Computed properties of TiIrZn2 (P21/m)

The starting structure is a calculated one from the Alexandria database (agm003638052).

VASP relaxed the cell in r2SCAN, with PBE PAW potentials (Ti_sv, Zn, Ir), a 450 eV cutoff, Gaussian smearing of 0.1 eV. A copy was also relaxed with PBEsol (GPAW) and the machine-learned potential PET-MAD-S 1.6.

Computing times, on virtual CPUs of a shared Intel Xeon server
Method | k-points | One run
r2SCAN (VASP) | 8×9×8 | not given
PBEsol (GPAW) | 8×9×8 | 2.8 min on 8 CPUs
SCAN+rVV10 (VASP) | 8×9×8 | not given
PET-MAD-S 1.6 | n/a | under 1 s on 1 CPU
One run is the wall time to compute the 8-atom cell from scratch, at fixed geometry with those k-points, plus any analysis of its bands, orbitals and charges, which differs between methods.

The density of states is a broadened average over interpolated bands, and can be 20% or more from the value at the Fermi level itself.

data_TiIrZn2
_symmetry_space_group_name_H-M 'P21/m'
_symmetry_Int_Tables_number 11
_cell_length_a 5.337
_cell_length_b 4.26
_cell_length_c 5.435
_cell_angle_alpha 90
_cell_angle_beta 111.35
_cell_angle_gamma 90
loop_
_atom_site_label
_atom_site_fract_x
_atom_site_fract_y
_atom_site_fract_z
Ti1 0.1294 0.75 0.3645
Zn1 0.8012 0.25 0.1189
Zn2 0.3209 0.25 0.136
Ir1 0.3519 0.25 0.6248

Property | r2SCAN | PBEsol | PET-MAD-S 1.6
Formation energy (eV/atom) | −0.508 | −0.432 | −0.495
Volume per atom (Å³) | 14.39 | 14.10 | 14.44
Bulk modulus (GPa) | n/a | n/a | 138
Density of states at E_F (states/eV per atom) | 0.37 | 0.41 | n/a

It has no band gap in r2SCAN, and the states at the Fermi level are mainly Ti d and Ir d.

At 0 K, PET-MAD-S 1.6 finds no imaginary vibration in a supercell of 64 atoms.